Fe6CdO8 (I4/m)

The starting structure is that of Ni6MnO8 (Fm-3m), with Ni replaced by Fe, and Mn replaced by Cd.

VASP relaxed the atoms and the lattice in PBE+U, with PBE PAW potentials (O, Fe_pv, Cd), a 520 eV cutoff, Gaussian smearing of 0.05 eV, U = 5.3 eV on Fe d and 5×5×5 k-points along the computed cell's own vectors. r2SCAN was run once at that geometry, with no U, from the same starting spins. The spins are collinear and spin–orbit coupling is left out, so no moment has an orbital part. An atom's moment is the part within a sphere round it, so the atoms' moments needn't add up to the cell's. In a test, such moments on V to Ni lay typically 0.2 to 0.4 μB from measured ordered moments. In a test, a search of spin orders like the one below ended with antiparallel spins for three in four known antiferromagnets, and with parallel ones for seven in eight ferromagnets.

Computing times, on virtual CPUs of a shared server
Method | k-points | Work | Runs | Total CPU time
PBE+U (VASP) | 5×5×5 | 1 cell of 15 atoms, relaxed | 13 | 4.6 h
r2SCAN (VASP) | 5×5×5 | 1 cell of 15 atoms, fixed geometry | 1 | 48 min
A total includes any relaxation, mostly from another method's geometry, and further runs for band edges, spin states, other properties or references, whose cells and meshes can differ.

A machine-learned potential finds that the relaxed structure, once disturbed, distorts and gains about 42 meV per atom or more. The PBE+U formation energy is against the pure elements, each relaxed by the same method but with no U on Fe. It includes the fitted corrections of Wang et al. (2021) that the Materials Project uses: −0.687 eV for each O and −2.256 eV for each Fe. In a test on known compounds, such values lay typically 0.05 eV per atom from measured enthalpies, and over 0.18 in one case of ten. It doesn't show whether the crystal is stable against other compounds.

Property | Method and value
Net spin moment of the 15-atom cell | PBE+U gives 0.00 μB, r2SCAN gives 0.00 μB
Formation energy | PBE+U gives −1.336 eV/atom
Volume | PBE+U gives 11.19 Å³ per atom

In PBE+U the state given has antiparallel spins that cancel, and a gap at the computed k-points. Its spins started with sizes of 5 μB on Fe. The crystal was first relaxed from a start with parallel spins, and two other patterns of signs were then tried at that geometry. The lower lay 83 meV per atom of Fe below the first state, so it was relaxed in its turn and is the one given. The first had parallel spins, with a net moment of 26.00 μB for this cell. An order that wasn't tried may lie lower. The relaxation kept the symmetry of the atoms and their starting spins. Any distortions of under 0.02 Å were then averaged out. The crystal started in the space group Fm-3m and ended in I4/m. That change may belong to this one state at 0 K, and need not be seen in a sample.

The crystal is tetragonal (I4/m). Its 15-atom cell in POSCAR format:
Fe6CdO8
1.0
0 4.3538 4.4277
4.3538 0 4.4277
4.3538 4.3538 0
O Fe Cd
8 6 1
Direct
0.7478 0.7478 0.2522
0.7695 0.2305 0.7158
0.2305 0.7695 0.2842
0.7158 0.2842 0.2305
0.2842 0.7158 0.7695
0.2522 0.2522 0.7478
0.25 0.25 0.25
0.75 0.75 0.75
0 0 0.5
0 0.5 0
0.5 0 0.5
0.5 0 0
0 0.5 0.5
0.5 0.5 0
0 0 0

Spin moments in μB, in the same order of atoms:
PBE+U: 0.00 0.04 0.04 −0.04 −0.04 0.00 0.00 0.00 4.17 3.76 3.76 −3.76 −3.76 −4.18 0.00
r2SCAN: 0.00 −0.05 −0.05 0.05 0.05 0.00 0.00 0.00 3.79 3.82 3.82 −3.82 −3.82 −3.79 0.00